Relaxed structures from a DFT study of interstitial Fe in C (Fd-3m)

They can include metastable forms and reference structures, such as a clean host or a free molecule. Learned potentials proposed many of the starting structures, and made any amorphous part.

A periodic cell (C128Fe), relaxed in HSE06:
129
Lattice="7.1195 -7.1195 0 7.1195 0 7.1195 0 -7.1195 7.1195" pbc="T T T"
C 3.1 -2.235 1.325
C 1.313 -0.445 1.328
C 6.684 -5.772 1.36
C 4.895 -3.986 1.36
C 7.545 -8.457 2.223
C 5.785 -6.668 2.236
C 4.002 -4.893 2.235
C 2.209 -3.12 2.228
C 2.989 -0.529 3.032
C 6.673 -7.559 3.12
C 4.895 -5.781 3.123
C 8.462 -5.785 3.127
C 3.108 -4.01 3.116
C 6.683 -4.005 3.122
C 4.901 -2.265 3.084
C 1.314 -2.232 3.116
C 7.569 -10.216 4.01
C 9.302 -8.481 3.994
C 5.785 -8.444 4.01
C 4.003 -6.671 4.009
C 7.566 -6.67 4.009
C 2.221 -4.894 4.009
C 5.787 -4.894 4.009
C 3.998 -3.129 3.997
C 4.795 -0.638 4.671
C 6.684 -9.32 4.908
C 4.895 -7.558 4.898
C 8.461 -7.553 4.894
C 3.114 -5.783 4.897
C 6.678 -5.782 4.898
C 1.342 -3.993 4.903
C 4.894 -4.008 4.893
C 8.454 -3.994 4.901
C 3.091 -2.249 4.885
C 6.685 -2.237 4.887
C 10.183 -5.662 5.021
C 11.106 -8.482 5.734
C 7.594 -11.98 5.819
C 5.793 -10.174 5.832
C 9.341 -10.237 5.784
C 4.001 -8.445 5.788
C 7.576 -8.438 5.788
C 2.221 -6.67 5.786
C 5.787 -6.671 5.785
C 9.353 -6.655 5.796
C 4.005 -4.895 5.784
C 7.564 -4.891 5.789
C 5.786 -3.118 5.78
C 6.683 -11.096 6.704
C 4.896 -9.319 6.694
C 8.467 -9.334 6.677
C 3.108 -7.563 6.67
C 6.683 -7.558 6.675
C 10.259 -7.552 6.657
C 1.342 -5.777 6.687
C 4.895 -5.787 6.672
C 8.453 -5.78 6.686
C 3.116 -4.006 6.673
C 6.672 -4.005 6.675
C 10.211 -3.944 6.736
C 4.893 -2.225 6.656
C 8.439 -2.214 6.674
C 6.684 -0.446 6.702
C 12.038 -5.729 6.794
C 7.569 -13.79 7.582
C 5.792 -11.968 7.625
C 9.342 -12.015 7.563
C 3.997 -10.211 7.588
C 7.58 -10.221 7.578
C 11.127 -10.239 7.561
C 2.209 -8.452 7.559
C 5.789 -8.456 7.557
C 12.891 -8.454 7.565
C 9.364 -8.448 7.559
C 3.999 -6.683 7.551
C 7.574 -6.67 7.563
C 11.132 -6.667 7.586
C 5.785 -4.9 7.562
C 9.33 -4.882 7.587
C 7.552 -3.112 7.567
C 4.901 -7.596 8.415
C 3.09 -5.795 8.431
C 6.686 -5.792 8.443
C 8.467 -11.123 8.465
C 6.685 -9.342 8.457
C 10.248 -9.344 8.455
C 8.47 -7.562 8.45
C 12.015 -7.563 8.465
C 10.231 -5.779 8.466
C 4.894 -4.024 8.456
C 8.439 -4.005 8.466
C 6.658 -2.227 8.453
C 9.301 -13.806 9.318
C 11.107 -12.066 9.316
C 5.789 -10.243 9.343
C 12.891 -10.234 9.346
C 3.985 -8.502 9.297
C 7.584 -8.458 9.341
C 11.126 -8.45 9.35
C 5.817 -6.719 9.28
C 9.345 -6.671 9.349
C 7.575 -12.011 9.362
C 9.363 -10.24 9.351
C 7.554 -4.897 9.351
C 4.795 -6.01 10.04
C 10.259 -11.144 10.246
C 8.469 -9.349 10.237
C 12.014 -9.335 10.237
C 6.69 -7.579 10.22
C 10.235 -7.561 10.239
C 8.454 -5.783 10.237
C 6.685 -3.977 10.234
C 4.038 -7.005 10.794
C 9.354 -12.003 11.146
C 7.574 -10.237 11.13
C 11.132 -10.215 11.133
C 5.817 -8.519 11.08
C 9.345 -8.45 11.129
C 7.57 -6.671 11.128
C 13.018 -11.815 11.233
Fe 11.981 -13.064 11.851
C 10.232 -9.333 12.02
C 8.453 -7.563 12.016
C 6.766 -5.751 12.05
C 12.04 -11.005 12.07
C 9.33 -10.212 12.917
C 7.554 -8.449 12.902
C 11.056 -11.902 13.018
C 13.017 -13.685 13.102

A periodic cell (C128Fe, charge +2), relaxed in DD-RSH-CAM:
129
Lattice="7.1195 -7.1195 0 7.1195 0 7.1195 0 -7.1195 7.1195" pbc="T T T"
C 4.894 -3.998 1.346
C 3.115 -2.223 1.337
C 1.335 -0.447 1.334
C 6.686 -5.784 1.353
C 7.56 -8.454 2.226
C 5.784 -6.676 2.234
C 4.005 -4.896 2.231
C 2.225 -3.115 2.228
C 6.675 -7.564 3.118
C 4.896 -5.785 3.119
C 8.445 -5.786 3.109
C 3.116 -4.008 3.116
C 6.674 -4.006 3.116
C 1.333 -2.225 3.114
C 4.897 -2.244 3.103
C 3.056 -0.482 3.064
C 7.577 -10.219 4.006
C 9.325 -8.469 4.005
C 5.782 -8.449 4.004
C 4.004 -6.674 4.005
C 7.558 -6.674 4.006
C 2.229 -4.895 4.007
C 5.783 -4.896 4.006
C 4.003 -3.125 4.004
C 4.835 -0.588 4.816
C 6.677 -9.335 4.893
C 4.895 -7.561 4.895
C 8.446 -7.566 4.895
C 3.119 -5.784 4.895
C 6.672 -5.784 4.895
C 1.349 -3.995 4.896
C 4.896 -4.009 4.895
C 8.437 -3.993 4.895
C 3.102 -2.243 4.892
C 6.683 -2.237 4.896
C 10.095 -5.701 4.969
C 7.599 -11.99 5.802
C 5.783 -10.216 5.791
C 9.343 -10.236 5.785
C 7.562 -8.453 5.785
C 11.106 -8.486 5.784
C 4.003 -8.448 5.783
C 2.231 -6.673 5.785
C 5.784 -6.674 5.784
C 9.313 -6.675 5.803
C 4.005 -4.896 5.784
C 7.555 -4.894 5.786
C 5.783 -3.12 5.784
C 6.676 -11.12 6.678
C 4.893 -9.336 6.679
C 8.456 -9.343 6.673
C 3.117 -7.563 6.673
C 6.675 -7.564 6.673
C 10.237 -7.563 6.673
C 1.351 -5.782 6.684
C 4.896 -5.785 6.67
C 8.438 -5.782 6.689
C 3.117 -4.006 6.673
C 6.672 -4.005 6.674
C 10.199 -3.949 6.737
C 4.895 -2.235 6.676
C 8.455 -2.224 6.677
C 6.725 -0.501 6.712
C 12.081 -5.843 6.813
C 7.584 -13.792 7.584
C 5.797 -11.997 7.599
C 9.348 -12.012 7.565
C 4.002 -10.216 7.584
C 7.565 -10.23 7.566
C 11.122 -10.236 7.562
C 2.226 -8.453 7.563
C 5.786 -8.457 7.558
C 9.344 -8.454 7.563
C 12.901 -8.473 7.579
C 4.005 -6.675 7.557
C 7.563 -6.675 7.563
C 11.121 -6.692 7.596
C 5.784 -4.897 7.558
C 9.329 -4.894 7.584
C 7.563 -3.118 7.564
C 4.898 -7.575 8.437
C 3.11 -5.787 8.444
C 6.686 -5.786 8.44
C 4.896 -4.003 8.444
C 8.455 -11.125 8.454
C 6.675 -9.345 8.454
C 10.236 -9.344 8.453
C 8.457 -7.564 8.453
C 12.017 -7.578 8.472
C 10.233 -5.785 8.466
C 8.455 -4.003 8.459
C 6.677 -2.228 8.454
C 9.325 -13.794 9.327
C 7.564 -12.013 9.349
C 11.115 -12.014 9.322
C 5.785 -10.24 9.343
C 9.341 -10.233 9.339
C 12.9 -10.221 9.329
C 4.005 -8.473 9.324
C 7.569 -8.457 9.342
C 11.122 -8.454 9.346
C 5.81 -6.694 9.305
C 9.344 -6.676 9.346
C 7.578 -4.896 9.331
C 4.915 -5.807 10.116
C 10.231 -11.123 10.229
C 8.455 -9.345 10.234
C 12.013 -9.331 10.224
C 6.682 -7.569 10.232
C 10.236 -7.563 10.236
C 8.465 -5.784 10.232
C 6.715 -3.965 10.195
C 11.109 -13.987 10.976
C 12.997 -11.917 11.028
C 9.31 -12 11.109
C 7.56 -10.234 11.123
C 11.105 -10.2 11.101
C 5.805 -8.493 11.108
C 9.342 -8.45 11.122
C 7.584 -6.682 11.124
Fe 11.985 -12.942 12.033
C 11.994 -11.014 11.992
C 10.225 -9.329 12.012
C 8.465 -7.569 12.017
C 6.787 -5.767 12.036
C 10.94 -11.879 12.939
C 9.324 -10.213 12.904
C 7.58 -8.472 12.904
C 13.045 -13.817 13.089

A periodic cell (C128Fe, charge +1, net moment 1 μB), relaxed in DD-RSH-CAM:
129
Lattice="7.1195 -7.1195 0 7.1195 0 7.1195 0 -7.1195 7.1195" pbc="T T T"
C 3.109 -2.224 1.336
C 1.324 -0.444 1.333
C 6.682 -5.78 1.354
C 4.894 -3.994 1.352
C 7.553 -8.454 2.226
C 5.784 -6.673 2.234
C 4.002 -4.894 2.234
C 2.218 -3.115 2.231
C 6.675 -7.561 3.119
C 4.895 -5.783 3.121
C 8.457 -5.785 3.122
C 3.112 -4.009 3.117
C 6.68 -4.007 3.119
C 4.902 -2.256 3.095
C 1.324 -2.228 3.117
C 3.036 -0.502 3.059
C 7.572 -10.219 4.007
C 9.319 -8.472 4
C 5.784 -8.446 4.007
C 4.003 -6.672 4.008
C 7.564 -6.671 4.008
C 2.224 -4.894 4.008
C 5.786 -4.896 4.008
C 4.002 -3.127 4.001
C 4.85 -0.62 4.77
C 6.682 -9.326 4.9
C 4.896 -7.559 4.896
C 8.457 -7.558 4.894
C 3.115 -5.784 4.896
C 6.676 -5.783 4.897
C 1.343 -3.996 4.9
C 4.895 -4.01 4.894
C 8.447 -3.992 4.9
C 3.099 -2.246 4.889
C 6.69 -2.243 4.891
C 10.132 -5.66 5.021
C 7.59 -11.99 5.809
C 5.789 -10.195 5.809
C 9.342 -10.237 5.784
C 11.109 -8.486 5.762
C 4.002 -8.446 5.786
C 7.571 -8.444 5.786
C 2.224 -6.671 5.786
C 5.786 -6.672 5.784
C 9.335 -6.664 5.8
C 4.004 -4.896 5.784
C 7.56 -4.892 5.788
C 5.785 -3.121 5.782
C 6.677 -11.112 6.688
C 4.894 -9.328 6.686
C 8.46 -9.341 6.674
C 3.112 -7.562 6.671
C 6.68 -7.561 6.673
C 10.245 -7.56 6.666
C 1.343 -5.78 6.683
C 4.895 -5.786 6.67
C 8.447 -5.779 6.688
C 3.116 -4.007 6.673
C 6.672 -4.005 6.675
C 10.203 -3.936 6.744
C 4.894 -2.233 6.668
C 8.447 -2.216 6.678
C 6.698 -0.472 6.704
C 12.021 -5.777 6.798
C 7.572 -13.792 7.58
C 5.789 -11.992 7.604
C 9.342 -12.015 7.562
C 3.998 -10.208 7.592
C 7.57 -10.228 7.572
C 11.124 -10.238 7.561
C 5.788 -8.458 7.556
C 9.352 -8.453 7.561
C 12.894 -8.464 7.572
C 2.218 -8.449 7.565
C 4.002 -6.679 7.553
C 7.571 -6.672 7.561
C 11.118 -6.682 7.596
C 5.785 -4.898 7.559
C 9.329 -4.883 7.59
C 7.557 -3.114 7.566
C 4.902 -7.585 8.423
C 3.098 -5.791 8.434
C 6.69 -5.788 8.436
C 4.893 -4.012 8.447
C 8.46 -11.125 8.459
C 6.68 -9.344 8.455
C 10.241 -9.345 8.454
C 8.462 -7.564 8.452
C 12.013 -7.569 8.469
C 10.228 -5.783 8.47
C 8.447 -4.002 8.464
C 6.667 -2.226 8.454
C 9.319 -13.799 9.327
C 11.109 -12.038 9.313
C 5.788 -10.244 9.342
C 9.352 -10.238 9.347
C 12.895 -10.227 9.335
C 4.001 -8.485 9.314
C 7.576 -8.458 9.342
C 11.123 -8.452 9.347
C 5.82 -6.703 9.283
C 9.342 -6.674 9.349
C 7.566 -4.896 9.34
C 7.571 -12.013 9.355
C 4.848 -5.914 10.058
C 10.245 -11.133 10.239
C 8.462 -9.348 10.236
C 12.013 -9.331 10.23
C 6.686 -7.574 10.225
C 10.235 -7.562 10.238
C 8.459 -5.784 10.234
C 6.699 -3.975 10.208
C 4.062 -6.936 10.862
C 9.335 -11.999 11.136
C 13.007 -11.866 11.131
C 7.571 -10.239 11.128
C 11.118 -10.204 11.118
C 5.819 -8.515 11.096
C 9.342 -8.45 11.126
C 7.576 -6.675 11.124
Fe 11.961 -12.983 11.932
C 12.023 -11.001 12.023
C 10.228 -9.329 12.016
C 8.459 -7.565 12.015
C 6.769 -5.761 12.038
C 9.328 -10.21 12.916
C 7.567 -8.459 12.904
C 11.005 -11.903 13.018
C 13.005 -13.79 13.05

A periodic cell (C128Fe, net moment 2 μB), relaxed in DD-RSH-CAM:
129
Lattice="7.1195 -7.1195 0 7.1195 0 7.1195 0 -7.1195 7.1195" pbc="T T T"
C 3.106 -2.237 1.323
C 1.32 -0.445 1.33
C 6.685 -5.778 1.354
C 4.898 -3.992 1.351
C 7.55 -8.457 2.223
C 5.785 -6.672 2.233
C 4.004 -4.894 2.232
C 2.214 -3.12 2.227
C 3.016 -0.527 3.034
C 6.674 -7.561 3.118
C 4.896 -5.784 3.12
C 8.456 -5.786 3.123
C 3.112 -4.01 3.116
C 6.68 -4.005 3.119
C 4.901 -2.26 3.086
C 1.32 -2.231 3.116
C 7.573 -10.219 4.006
C 9.31 -8.476 3.993
C 5.785 -8.447 4.007
C 4.004 -6.673 4.007
C 7.563 -6.671 4.009
C 2.227 -4.892 4.009
C 5.785 -4.895 4.007
C 4.001 -3.127 3.997
C 4.815 -0.624 4.709
C 6.685 -9.325 4.903
C 4.896 -7.561 4.896
C 8.456 -7.557 4.894
C 3.118 -5.784 4.896
C 6.675 -5.782 4.898
C 1.353 -3.988 4.904
C 4.895 -4.008 4.893
C 8.441 -3.987 4.897
C 3.098 -2.243 4.887
C 6.685 -2.235 4.888
C 10.113 -5.659 5.021
C 11.108 -8.478 5.744
C 7.619 -11.979 5.821
C 5.794 -10.191 5.818
C 9.348 -10.232 5.784
C 4.003 -8.448 5.786
C 7.572 -8.442 5.786
C 2.227 -6.671 5.788
C 5.785 -6.673 5.785
C 9.327 -6.657 5.802
C 4.005 -4.896 5.784
C 7.558 -4.89 5.79
C 5.785 -3.117 5.78
C 6.689 -11.103 6.697
C 4.898 -9.329 6.688
C 8.465 -9.336 6.675
C 3.112 -7.564 6.671
C 6.68 -7.561 6.674
C 10.248 -7.553 6.658
C 1.353 -5.776 6.692
C 4.895 -5.787 6.672
C 8.441 -5.783 6.693
C 3.12 -4.004 6.675
C 6.67 -4.004 6.676
C 10.203 -3.942 6.738
C 4.894 -2.225 6.66
C 8.443 -2.215 6.674
C 6.696 -0.458 6.699
C 12.039 -5.758 6.793
C 7.573 -13.793 7.58
C 5.794 -11.982 7.609
C 9.349 -12.016 7.567
C 3.997 -10.214 7.585
C 7.577 -10.224 7.575
C 11.127 -10.236 7.563
C 2.214 -8.453 7.56
C 5.787 -8.459 7.556
C 12.896 -8.457 7.564
C 9.357 -8.449 7.56
C 4.001 -6.682 7.553
C 7.566 -6.671 7.567
C 11.128 -6.676 7.588
C 5.785 -4.9 7.564
C 9.328 -4.885 7.588
C 7.555 -3.113 7.567
C 4.901 -7.594 8.42
C 3.097 -5.793 8.437
C 6.685 -5.792 8.445
C 8.464 -11.124 8.463
C 6.683 -9.343 8.456
C 10.243 -9.345 8.454
C 8.465 -7.562 8.453
C 12.015 -7.567 8.463
C 10.231 -5.782 8.466
C 4.894 -4.019 8.455
C 8.443 -4.007 8.465
C 6.663 -2.228 8.452
C 9.311 -13.806 9.323
C 11.108 -12.055 9.321
C 5.787 -10.244 9.341
C 12.896 -10.235 9.343
C 3.984 -8.502 9.298
C 7.578 -8.455 9.344
C 11.126 -8.453 9.346
C 5.811 -6.71 9.287
C 9.345 -6.672 9.349
C 7.561 -4.898 9.348
C 7.571 -12.013 9.358
C 9.357 -10.24 9.35
C 4.813 -5.972 10.055
C 10.247 -11.141 10.246
C 8.465 -9.346 10.237
C 12.015 -9.336 10.232
C 6.686 -7.571 10.228
C 10.236 -7.563 10.237
C 8.458 -5.783 10.238
C 6.696 -3.98 10.222
C 4.04 -6.976 10.824
C 9.326 -11.997 11.142
C 7.566 -10.232 11.129
C 11.128 -10.212 11.123
C 5.812 -8.513 11.089
C 9.344 -8.45 11.127
C 7.577 -6.665 11.134
C 13.043 -11.857 11.206
Fe 11.916 -13.009 11.907
C 12.039 -11.006 12.041
C 10.231 -9.333 12.017
C 8.458 -7.561 12.017
C 6.791 -5.728 12.071
C 9.328 -10.211 12.914
C 7.562 -8.452 12.902
C 11.017 -11.904 13.016
C 13.041 -13.714 13.059

A periodic cell (C128Fe, charge -1, net moment 1 μB), relaxed in DD-RSH-CAM:
129
Lattice="7.1195 -7.1195 0 7.1195 0 7.1195 0 -7.1195 7.1195" pbc="T T T"
C 3.102 -2.244 1.316
C 1.315 -0.443 1.327
C 6.685 -5.773 1.355
C 4.9 -3.99 1.353
C 7.547 -8.457 2.222
C 5.786 -6.67 2.232
C 4.004 -4.892 2.231
C 2.21 -3.121 2.226
C 2.992 -0.542 3.018
C 6.673 -7.561 3.119
C 4.897 -5.782 3.119
C 8.459 -5.786 3.126
C 3.111 -4.01 3.115
C 6.681 -4.005 3.12
C 4.901 -2.263 3.081
C 1.315 -2.232 3.117
C 7.575 -10.218 4.006
C 9.302 -8.481 3.989
C 5.786 -8.448 4.01
C 4.006 -6.67 4.01
C 7.564 -6.671 4.009
C 2.226 -4.891 4.009
C 5.785 -4.894 4.008
C 4 -3.127 3.995
C 4.786 -0.633 4.666
C 6.685 -9.325 4.907
C 4.897 -7.56 4.898
C 8.459 -7.554 4.894
C 3.116 -5.782 4.898
C 6.676 -5.782 4.898
C 1.355 -3.987 4.907
C 4.895 -4.006 4.893
C 8.444 -3.989 4.898
C 3.094 -2.244 4.885
C 6.681 -2.231 4.886
C 10.146 -5.66 5.022
C 11.107 -8.475 5.731
C 7.623 -11.977 5.822
C 5.793 -10.185 5.827
C 9.349 -10.231 5.783
C 4.004 -8.448 5.788
C 7.574 -8.44 5.788
C 2.226 -6.671 5.789
C 5.786 -6.671 5.786
C 9.338 -6.65 5.8
C 4.007 -4.894 5.786
C 7.558 -4.889 5.791
C 5.784 -3.114 5.78
C 6.693 -11.097 6.702
C 4.899 -9.326 6.691
C 8.469 -9.333 6.677
C 3.111 -7.565 6.67
C 6.681 -7.559 6.675
C 10.255 -7.549 6.653
C 1.355 -5.773 6.692
C 4.894 -5.787 6.674
C 8.444 -5.782 6.692
C 3.12 -4.004 6.677
C 6.668 -4.004 6.676
C 10.211 -3.948 6.732
C 4.893 -2.219 6.656
C 8.438 -2.213 6.672
C 6.687 -0.436 6.697
C 12.046 -5.736 6.774
C 7.573 -13.792 7.581
C 5.793 -11.972 7.613
C 9.349 -12.017 7.569
C 3.997 -10.217 7.582
C 7.581 -10.219 7.58
C 11.13 -10.237 7.563
C 2.21 -8.454 7.558
C 5.787 -8.459 7.556
C 9.363 -8.445 7.56
C 12.895 -8.449 7.561
C 4 -6.685 7.553
C 7.567 -6.668 7.568
C 11.136 -6.665 7.575
C 5.784 -4.9 7.566
C 9.327 -4.883 7.588
C 7.551 -3.112 7.568
C 4.901 -7.599 8.417
C 3.095 -5.795 8.436
C 8.47 -11.122 8.466
C 6.685 -9.34 8.46
C 10.248 -9.344 8.455
C 8.467 -7.559 8.453
C 12.015 -7.562 8.461
C 6.681 -5.793 8.45
C 10.234 -5.78 8.462
C 4.894 -4.025 8.462
C 8.438 -4.007 8.466
C 6.658 -2.226 8.453
C 9.302 -13.81 9.319
C 11.107 -12.069 9.326
C 5.787 -10.244 9.341
C 3.976 -8.511 9.288
C 7.582 -8.453 9.347
C 11.128 -8.451 9.349
C 5.807 -6.717 9.287
C 9.346 -6.669 9.35
C 7.575 -12.012 9.359
C 9.363 -10.239 9.355
C 12.896 -10.239 9.35
C 7.554 -4.897 9.354
C 4.786 -6.015 10.047
C 8.467 -9.346 10.24
C 12.016 -9.339 10.237
C 6.686 -7.571 10.229
C 10.238 -7.56 10.239
C 8.455 -5.782 10.24
C 6.689 -3.981 10.244
C 10.255 -11.146 10.251
C 4.023 -7.016 10.785
C 9.338 -12 11.15
C 7.566 -10.232 11.131
C 11.136 -10.223 11.135
C 5.807 -8.513 11.083
C 9.347 -8.45 11.13
C 7.569 -6.659 11.14
C 13.05 -11.837 11.25
Fe 11.918 -13.068 11.848
C 10.233 -9.337 12.02
C 8.455 -7.56 12.017
C 12.047 -11.023 12.063
C 6.787 -5.721 12.078
C 9.327 -10.212 12.916
C 7.554 -8.445 12.902
C 11.041 -11.905 13.013
C 13.047 -13.669 13.077

A periodic cell (C128Fe, charge -2), relaxed in DD-RSH-CAM:
129
Lattice="7.1195 -7.1195 0 7.1195 0 7.1195 0 -7.1195 7.1195" pbc="T T T"
C 6.652 -5.792 1.315
C 4.872 -4.015 1.324
C 3.103 -2.229 1.326
C 1.322 -0.444 1.311
C 7.53 -8.453 2.194
C 5.75 -6.684 2.204
C 3.974 -4.901 2.21
C 2.207 -3.103 2.22
C 8.41 -5.732 3.041
C 6.619 -7.553 3.074
C 4.87 -5.789 3.099
C 3.1 -4.003 3.108
C 6.653 -4.006 3.1
C 1.304 -2.181 3.079
C 4.874 -2.234 3.114
C 3.118 -0.419 3.054
C 9.193 -8.232 3.808
C 7.418 -6.578 3.887
C 7.569 -10.22 4.005
C 5.773 -8.462 4.002
C 3.989 -6.685 3.994
C 2.214 -4.903 3.993
C 5.752 -4.894 3.993
C 4.005 -3.136 4.018
C 8.46 -7.207 4.516
C 10.238 -5.744 4.849
C 6.654 -9.367 4.909
C 4.883 -7.575 4.885
C 3.106 -5.797 4.884
C 6.619 -5.764 4.862
C 1.341 -4.011 4.89
C 4.896 -4.029 4.88
C 8.441 -4.002 4.871
C 6.67 -2.238 4.886
C 4.891 -0.477 4.905
C 3.291 -2.395 5.041
C 9.192 -6.497 5.54
Fe 9.179 -8.266 5.578
C 7.553 -12.025 5.775
C 5.758 -10.26 5.774
C 9.361 -10.312 5.81
C 3.992 -8.465 5.774
C 2.214 -6.686 5.773
C 5.774 -6.693 5.771
C 3.999 -4.918 5.78
C 7.53 -4.883 5.762
C 5.799 -3.146 5.784
C 7.458 -8.592 5.901
C 11.237 -8.547 5.856
C 8.423 -5.768 6.609
C 6.649 -11.154 6.674
C 4.878 -9.358 6.668
C 3.107 -7.575 6.663
C 6.655 -7.599 6.676
C 1.327 -5.795 6.663
C 4.892 -5.806 6.663
C 11.995 -5.804 6.662
C 3.111 -4.049 6.696
C 6.672 -4.017 6.658
C 10.223 -4.016 6.658
C 4.969 -2.277 6.705
C 8.448 -2.234 6.662
C 6.67 -0.457 6.666
C 8.363 -9.451 6.761
C 10.412 -7.733 6.823
C 7.551 -13.8 7.546
C 5.756 -12.035 7.548
C 7.57 -6.696 7.529
C 9.326 -4.911 7.532
C 9.337 -12.035 7.564
C 7.534 -10.294 7.604
C 11.134 -10.267 7.577
C 3.984 -10.243 7.553
C 2.212 -8.46 7.551
C 5.758 -8.464 7.57
C 9.362 -8.501 7.621
C 12.919 -8.475 7.574
C 3.997 -6.687 7.553
C 11.125 -6.708 7.564
C 5.784 -4.915 7.554
C 7.558 -3.125 7.554
C 4.884 -7.582 8.449
C 8.461 -7.581 8.44
C 3.106 -5.787 8.432
C 6.681 -5.803 8.437
C 10.22 -5.799 8.432
C 8.452 -4.012 8.441
C 6.672 -2.229 8.446
C 8.437 -11.145 8.455
C 6.648 -9.365 8.463
C 10.23 -9.388 8.478
C 12.015 -7.571 8.457
C 4.901 -4.028 8.457
C 9.337 -13.767 9.293
C 7.54 -11.999 9.307
C 11.119 -12.029 9.338
C 9.337 -10.255 9.345
C 5.755 -10.239 9.344
C 12.904 -10.244 9.343
C 3.994 -8.456 9.331
C 7.553 -8.466 9.333
C 11.118 -8.47 9.346
C 5.782 -6.689 9.332
C 9.334 -6.683 9.332
C 7.563 -4.904 9.333
C 10.225 -11.123 10.216
C 8.445 -9.353 10.222
C 12.011 -9.353 10.234
C 6.668 -7.579 10.226
C 10.225 -7.575 10.226
C 4.896 -5.801 10.229
C 8.45 -5.795 10.224
C 6.681 -4.009 10.232
C 11.114 -13.805 11.116
C 9.337 -11.984 11.077
C 12.9 -12.024 11.117
C 7.55 -10.236 11.109
C 11.116 -10.244 11.115
C 5.773 -8.468 11.118
C 9.334 -8.465 11.114
C 7.554 -6.685 11.114
C 12.004 -11.138 12.01
C 10.226 -9.354 12.004
C 8.447 -7.575 12.003
C 6.667 -5.797 12.008
C 12.892 -13.809 12.896
C 11.114 -12.021 12.885
C 9.331 -10.242 12.888
C 7.556 -8.464 12.893

A periodic cell (C128Fe, charge -4), relaxed in DD-RSH-CAM:
129
Lattice="7.1195 -7.1195 0 7.1195 0 7.1195 0 -7.1195 7.1195" pbc="T T T"
C 6.667 -5.785 1.328
C 4.895 -4.011 1.328
C 3.134 -2.218 1.327
C 1.342 -0.428 1.328
C 7.575 -8.44 2.213
C 5.78 -6.679 2.227
C 4 -4.899 2.228
C 2.239 -3.103 2.214
C 6.678 -7.556 3.112
C 4.894 -5.785 3.116
C 8.46 -5.786 3.122
C 3.126 -4.003 3.112
C 6.674 -4.007 3.116
C 1.359 -2.205 3.105
C 4.895 -2.219 3.121
C 3.098 -0.461 3.151
C 7.618 -10.18 3.967
C 9.331 -8.469 3.999
C 5.79 -8.444 3.999
C 4.002 -6.676 4.007
C 7.56 -6.678 4.009
C 2.234 -4.889 3.999
C 5.781 -4.896 4.006
C 4 -3.119 4.008
C 10.899 -6.895 4.213
C 6.699 -9.321 4.889
C 4.898 -7.564 4.893
C 8.426 -7.59 4.908
C 3.118 -5.783 4.893
C 6.676 -5.786 4.895
C 1.36 -3.982 4.89
C 4.894 -4.008 4.895
C 8.46 -4.012 4.896
C 3.092 -2.258 4.909
C 6.667 -2.219 4.896
C 10.117 -5.878 4.987
C 4.797 -0.566 4.989
C 7.579 -11.988 5.74
C 5.81 -10.219 5.74
C 9.339 -10.242 5.782
C 11.075 -8.552 5.831
C 4.007 -8.459 5.782
C 7.556 -8.458 5.781
C 2.219 -6.672 5.782
C 5.782 -6.676 5.786
C 9.252 -6.723 5.831
C 4.001 -4.898 5.785
C 7.561 -4.899 5.788
C 5.779 -3.118 5.788
C 12.675 -6.908 6.015
C 10.895 -5.105 6.007
C 6.659 -11.141 6.644
C 4.9 -9.355 6.66
C 8.44 -9.359 6.681
C 3.119 -7.561 6.671
C 6.671 -7.569 6.678
C 10.192 -7.609 6.718
C 1.325 -5.78 6.66
C 4.898 -5.784 6.673
C 8.427 -5.798 6.699
C 3.111 -4.011 6.679
C 6.678 -4.002 6.666
C 10.216 -4.042 6.691
C 4.883 -2.255 6.698
C 8.461 -2.218 6.657
C 6.638 -0.463 6.693
C 11.918 -5.879 6.793
C 7.555 -13.793 7.552
C 5.755 -12.038 7.555
C 9.342 -12.024 7.566
C 7.547 -10.251 7.562
C 4.004 -10.24 7.554
C 11.128 -10.242 7.568
C 2.228 -8.45 7.559
C 5.772 -8.456 7.566
C 9.317 -8.48 7.59
C 12.912 -8.469 7.579
C 4.007 -6.672 7.569
C 7.557 -6.671 7.566
C 5.79 -4.89 7.553
C 9.331 -4.888 7.579
C 7.575 -3.104 7.55
C 11.077 -6.72 7.659
C 6.699 -5.78 8.43
C 4.9 -3.981 8.43
C 8.477 -3.994 8.435
C 6.684 -2.205 8.434
C 8.452 -11.133 8.459
C 10.231 -9.36 8.47
C 6.668 -9.348 8.458
C 4.9 -7.55 8.465
C 8.44 -7.571 8.469
C 12.003 -7.588 8.483
C 3.131 -5.782 8.466
C 10.211 -5.798 8.485
C 7.56 -12.023 9.347
C 11.167 -11.989 9.329
C 5.776 -10.238 9.347
C 12.939 -10.182 9.292
C 4.005 -8.444 9.35
C 5.811 -6.63 9.329
C 7.618 -4.857 9.29
C 9.353 -13.795 9.351
C 9.347 -10.253 9.363
C 7.547 -8.453 9.361
C 11.127 -8.457 9.352
C 9.34 -6.672 9.351
C 5.105 -5.58 10.092
C 6.812 -3.868 10.099
C 8.452 -9.349 10.243
C 12.019 -9.32 10.21
C 10.231 -7.569 10.24
C 8.479 -5.78 10.21
C 10.266 -11.141 10.251
C 6.659 -7.535 10.25
C 13.136 -11.786 10.896
C 7.56 -10.238 11.133
C 11.166 -10.219 11.099
C 9.342 -8.456 11.134
C 5.756 -8.446 11.149
C 7.58 -6.631 11.097
C 9.35 -12.04 11.151
C 12.222 -10.98 11.81
C 6.822 -5.582 11.81
Fe 12.135 -12.784 11.897
C 10.249 -9.356 12.011
C 8.444 -7.55 12.009
C 9.353 -10.241 12.905
C 7.556 -8.442 12.902
